Magnetic moments of LiCr4Ni3O12 (Im-3)

The starting structure is that of NaV4Mn3O12 (R-3), with V replaced by Cr, Na replaced by Li, and Mn replaced by Ni.

Method
VASP relaxed the atoms and the lattice in PBE+U, with PBE PAW potentials (Li_sv, O, Cr_pv, Ni_pv), a 520 eV cutoff, Gaussian smearing of 0.05 eV, U = 3.7 eV on Cr d, U = 6.2 eV on Ni d and 5×5×5 k-points along the computed cell's own vectors. r2SCAN was run once at that geometry, with no U, from the same starting spins. Its potential for Cr has the 3p shell in the core. The spins are collinear and spin–orbit coupling is left out, so no moment has an orbital part. An atom's moment is the part within a sphere round it, so the atoms' moments needn't add up to the cell's. In a test, such moments on V to Ni lay typically 0.2 to 0.4 μB from measured ordered moments. In a test, a search of spin orders like the one below ended with antiparallel spins for three in four known antiferromagnets, and with parallel ones for seven in eight ferromagnets.

Computing times, on virtual CPUs of a shared Intel Xeon server
Method | k-points | Work | Runs | Total CPU time
PBE+U (VASP) | 5×5×5 | 1 cell of 20 atoms, relaxed | 12 | 14 h
r2SCAN (VASP) | 5×5×5 | 1 cell of 20 atoms, fixed geometry | 1 | 30 min
A total includes any relaxation, mostly from another method's geometry, and further runs for band edges, spin states, other properties or references, whose cells and meshes can differ.

In a metal, r2SCAN tends to overstate moments. The PBE+U formation energy is against the pure elements, each relaxed by the same method but with no U on Cr or Ni. It includes the fitted corrections of Wang et al. (2021) that the Materials Project uses: −0.687 eV for each O, −1.999 eV for each Cr and −2.541 eV for each Ni. In a test on known compounds, such values lay typically 0.05 eV per atom from measured enthalpies, and over 0.18 in one case of ten. It doesn't show whether the crystal is stable against other compounds.

Structure
The crystal is cubic, Im-3 (No. 204), with a = 7.331 Å. These and the sites are of the conventional cell, and the computed one has 20 atoms.

Element | Site | Position | Spin moment in PBE+U (μB) | Spin moment in r2SCAN (μB)
Li | 2a | 0, 0, 0 | 0.00 | 0.00
O | 24g | 0, 0.3138, 0.1770 | −0.16 | −0.03
Cr | 8c | 1/4, 1/4, 1/4 | 2.67 | 2.45
Ni | 6b | 0, 0, 1/2 | 1.35 | 1.07

Results
Net spin moment of the 20-atom cell: PBE+U gives 13.00 μB, r2SCAN gives 13.00 μB
Formation energy: PBE+U gives −1.684 eV/atom
Volume: PBE+U gives 9.85 Å³ per atom

In PBE+U the state given has parallel spins, and no gap or one of under 0.1 eV. Its spins started with sizes of 4 μB on Cr and 1 μB on Ni. The crystal was first relaxed from a start with parallel spins, and two other patterns of signs were then tried at that geometry. The first state is the one given. The nearest other had antiparallel spins that don't cancel, with a net moment of 0.27 μB for this cell, and lay 55 meV per atom of Cr or Ni above it. An order that wasn't tried may lie lower. The relaxation kept the symmetry of the atoms and their starting spins. Any distortions of under 0.02 Å were then averaged out. The crystal started in the space group R-3 and ended in Im-3.